Relaxed structures: NbO2

One point defect at a time was put into NbO2: O vacancy (site 4 of 4); H interstitial. The perfect cell has 48 atoms. Its lattice was held, and the atoms relaxed.

NbO2 (I41/a), relaxed in r2SCAN+D3(BJ)-ATM:
{"group": "I4_1/a", "origin": 2, "cell": {"a": 13.705, "c": 5.982}, "sites": [["Nb", "16f", 0.1139, 0.3757, 0.4737], ["Nb", "16f", 0.1252, 0.1156, 0.2207], ["O", "16f", 0.0127, 0.1259, 0.9896], ["O", "16f", 0.0261, 0.1243, 0.5033], ["O", "16f", 0.125, 0.4761, 0.7485], ["O", "16f", 0.1251, 0.4873, 0.2573]]}

A neutral O vacancy (site 4 of 4) in NbO2 (I41/a), 48-atom cell, relaxed in r2SCAN:
47
Lattice="0 0 5.9897 6.8645 6.8645 2.9948 -6.8645 6.8645 2.9948" pbc="T T T"
O 0.199 1.585 0.796
O -1.599 3.097 2.204
O 1.721 3.558 2.205
Nb -1.589 4.987 2.202
Nb 1.509 5.142 3.424
Nb -5.128 5.144 3.547
O 0.366 1.706 3.724
O -3.174 5.079 3.743
O 3.552 5.15 3.732
O -3.583 8.502 3.777
O 0.364 8.604 3.757
O 3.124 8.559 3.771
Nb -1.552 1.724 3.924
O -0.373 5.153 3.927
Nb 5.064 5.293 5.102
Nb -5.12 8.445 5.082
O 1.617 3.768 5.206
O 1.61 6.501 5.192
O -1.725 9.979 5.227
O 1.724 10.482 5.155
O -1.673 3.238 5.293
Nb -1.87 5.344 5.265
O -5.081 6.485 5.253
O -1.668 7.227 5.321
O 5.112 7.196 5.307
Nb 1.734 1.837 5.414
Nb 1.734 8.445 5.393
Nb -1.741 11.891 5.445
O -3.737 8.603 6.745
O 3.285 8.642 6.66
O 0.195 8.682 6.677
Nb 1.783 5.149 6.781
O -3.114 5.156 6.773
O 3.682 5.168 6.851
O -0.214 12.007 6.866
Nb -1.822 8.635 6.953
Nb 1.748 8.698 8.052
O -5.133 6.677 8.152
O 1.715 6.745 8.231
O 5.172 7.031 8.155
O -1.63 7.062 8.23
O 1.757 10.645 8.254
O -1.753 10.15 8.37
Nb 5.038 8.547 9.565
Nb -1.546 8.595 9.602
O -0.35 12.017 9.737
Nb 1.55 12.005 9.843

A neutral O vacancy (site 4 of 4) in NbO2 (I41/a), 48-atom cell, relaxed in PBEsol:
47
Lattice="0 0 5.9934 6.8147 6.8147 2.9967 -6.8147 6.8147 2.9967" pbc="T T T"
O 0.198 1.575 0.814
O -1.594 3.086 2.163
O 1.711 3.548 2.15
Nb -1.621 4.973 2.336
Nb 1.522 5.075 3.431
O 0.376 1.739 3.702
O 3.542 5.096 3.714
O -3.194 5.101 3.775
O -3.555 8.429 3.789
O 0.375 8.536 3.775
O 3.092 8.499 3.785
Nb -1.545 1.742 3.917
O -0.34 5.108 3.971
Nb 5.01 5.252 5.118
O 1.63 6.417 5.146
Nb -5.08 8.366 5.082
O 1.623 3.745 5.215
O -1.697 9.903 5.204
O 1.711 10.402 5.179
O -1.66 3.22 5.335
Nb -1.872 5.289 5.275
O -5.054 6.422 5.28
O -1.653 7.181 5.338
O 5.068 7.162 5.327
Nb 1.721 1.791 5.406
Nb 1.727 8.37 5.398
Nb -1.692 11.82 5.432
Nb 1.675 11.938 6.546
O -3.724 8.561 6.728
O 0.199 8.612 6.659
O 3.267 8.595 6.652
O -3.095 5.105 6.794
Nb 1.773 5.131 6.75
O 3.666 5.152 6.873
Nb -1.801 8.595 6.938
O -0.23 11.931 6.927
O -5.12 6.629 8.096
O 5.16 6.991 8.12
Nb 1.733 8.609 8.062
O -1.608 7.013 8.164
O 1.744 10.56 8.247
O 1.707 6.675 8.292
O -1.755 10.066 8.399
Nb -1.536 8.51 9.607
Nb 5.008 8.47 9.58
O -0.364 11.915 9.707
Nb 1.549 11.892 9.844

A neutral O vacancy (site 4 of 4) in NbO2 (I41/a), 48-atom cell, relaxed in r2SCAN+D3(BJ)-ATM:
47
Lattice="0 0 5.9816 6.8524 6.8524 2.9908 -6.8524 6.8524 2.9908" pbc="T T T"
O 0.199 1.577 0.797
O -1.593 3.089 2.206
O 1.715 3.55 2.2
Nb -1.576 4.979 2.188
Nb 1.504 5.132 3.418
Nb -5.118 5.134 3.545
O 0.37 1.7 3.718
O -3.163 5.063 3.729
O 3.541 5.141 3.726
O -3.574 8.485 3.772
O 3.117 8.543 3.766
O 0.368 8.592 3.753
Nb -1.548 1.722 3.919
O -0.376 5.143 3.919
Nb 5.051 5.284 5.096
Nb -5.109 8.428 5.075
O 1.723 10.463 5.148
O 1.609 3.762 5.194
O -5.065 6.47 5.248
O 1.603 6.488 5.18
O -1.723 9.96 5.22
O -1.667 3.235 5.288
Nb -1.87 5.335 5.255
O -1.662 7.216 5.315
O 5.101 7.186 5.302
Nb 1.732 1.833 5.406
Nb 1.733 8.43 5.387
Nb -1.74 11.871 5.437
O -3.732 8.59 6.734
O 3.282 8.628 6.652
O 0.194 8.671 6.667
O -3.106 5.148 6.765
Nb 1.769 5.14 6.768
O 3.67 5.16 6.842
Nb -1.816 8.621 6.944
O -0.213 11.985 6.859
Nb 1.745 8.684 8.043
O -5.121 6.666 8.14
O 5.163 7.018 8.144
O 1.707 6.734 8.219
O -1.626 7.047 8.223
O 1.757 10.63 8.245
O -1.753 10.133 8.361
Nb 5.031 8.531 9.555
Nb -1.542 8.58 9.591
O -0.353 11.997 9.723
Nb 1.544 11.983 9.831

A neutral H interstitial in NbO2 (I41/a), 48-atom cell, relaxed in r2SCAN+D3(BJ)-ATM:
49
Lattice="0 0 5.9816 6.8524 6.8524 2.9908 -6.8524 6.8524 2.9908" pbc="T T T"
O 0.215 1.649 0.737
O -1.63 3.065 2.253
O 1.715 3.584 2.289
Nb 1.589 5.164 3.533
O 0.413 1.557 3.707
O -3.104 5.055 3.719
O -3.602 8.444 3.733
O -0.329 5.16 3.766
O 3.109 8.603 3.755
Nb -1.562 1.668 3.892
O 3.555 5.253 3.864
Nb -5.111 8.5 5.02
O 1.721 10.726 5.011
Nb 5.128 5.249 5.08
O -5.152 6.451 5.122
O -1.648 3.223 5.158
O 1.727 3.733 5.213
O -1.625 7.163 5.216
O 5.204 7.183 5.211
O -1.833 9.925 5.199
Nb 1.742 1.85 5.334
O 1.496 6.636 5.268
H 0.521 6.703 5.308
Nb -1.755 5.215 5.388
Nb 1.757 8.812 5.417
Nb -1.79 11.843 5.399
O -0.176 5.123 6.627
O 0.15 8.654 6.646
O 3.728 5.178 6.669
O -3.771 8.441 6.689
O 3.32 8.54 6.65
Nb 1.831 11.68 6.737
O -0.209 11.884 6.698
O -3.245 5.218 6.762
Nb -5.326 5.453 6.765
Nb 1.819 5.138 6.917
Nb -1.81 8.537 6.897
Nb 1.736 8.751 8.023
Nb -1.683 4.991 8.057
O 1.674 6.716 8.184
O 5.126 7.004 8.2
O -5.154 6.495 8.338
O -1.647 7.006 8.272
O -1.757 10.087 8.274
O 1.707 10.706 8.447
Nb -1.541 8.549 9.559
Nb 5.027 8.549 9.555
O 0.368 8.639 9.742
O -0.385 12.021 9.762
